Crystal record: ZrRuNiGa (F-43m)

This crystal was modelled from ZrRuNiIn (F-43m) by replacing In by Ga.

r2SCAN: meta-GGA DFT (our DFT code), gave the structure
HSE06: hybrid DFT (our DFT code), relaxed for itself

Computing times, on virtual CPUs of a shared AMD EPYC server
Method | k-points | One run
r2SCAN (our DFT code) | 10×10×10 | 34 s on 1 CPU
HSE06 (our DFT code) | 8×8×8 | 58 s on 2 CPUs
PBEsol+DMFT (w2dynamics) | 16×16×16 | not given
One run is the wall time to compute the 4-atom cell from scratch, at fixed geometry with those k-points, plus any analysis of its bands, orbitals and charges, which differs between methods. DMFT's k-points and times are for primitive cells, which can have fewer atoms, and one run covers its bands and all the iterations of its loop.

The properties listed below are for a state with no moment on Ni. The plasma energy is the unscreened one, from the bands' slopes on the Fermi surface, which was sampled on a fine grid of its own, and not on the k-mesh. It is not the plasmon's energy, which is shifted by transitions between bands. Among metals that have been measured, Drude fits to optical data mostly come within 10% of such values for simple and noble metals. They are up to about 40% lower for transition metals and their compounds, and lower still for strongly correlated ones. The product ρλ of resistivity and mean free path follows from the Fermi surface alone, which was sampled on a fine grid of its own, and not on the k-mesh. It assumes one mean free path λ for all electrons, and gives neither ρ nor λ by itself. The smaller it is, the less resistivity a thin film's or wire's surfaces add. As a guide to real films it is rough: among metals that have been measured, fits to resistivity against thickness match it for some, and are larger for most, at times tenfold. HSE06 tends to make a metal's bands too wide and its moments too large, so a GGA is often nearer to measurement.

Cubic, F-43m (No. 216), with a = 6.183 Å
Ni 4c (1/4, 1/4, 1/4)
Zr 4a (0, 0, 0)
Ru 4d (1/4, 1/4, 3/4)
Ga 4b (0, 0, 1/2)

Formation energy (eV/atom): r2SCAN gives −0.526, HSE06 gives −0.608
Volume per atom (Å³): r2SCAN gives 14.77, HSE06 gives 14.71
Drude plasma energy (mean over directions), in eV: r2SCAN gives 4.35
Resistivity times mean free path, ρλ (mean over directions), in 10⁻¹⁶ Ω m²: r2SCAN gives 10.2

It has no band gap in r2SCAN. It has none in HSE06 either. Dynamical mean-field theory (PBEsol+DMFT in w2dynamics; U = 8.5 eV and J = 0.93 eV on Ni d; U = 4.7 eV and J = 0.62 eV on Ru d) describes the paramagnet at 600 K. Such results depend on U and J. The paramagnet is a Fermi liquid. It has a mass enhancement of 1.2 and no large unscreened d moment.

At 0 K, BEEF-vdW in the program VASP finds no imaginary vibration at the zone centre, though HSE06 finds it unstable against strain.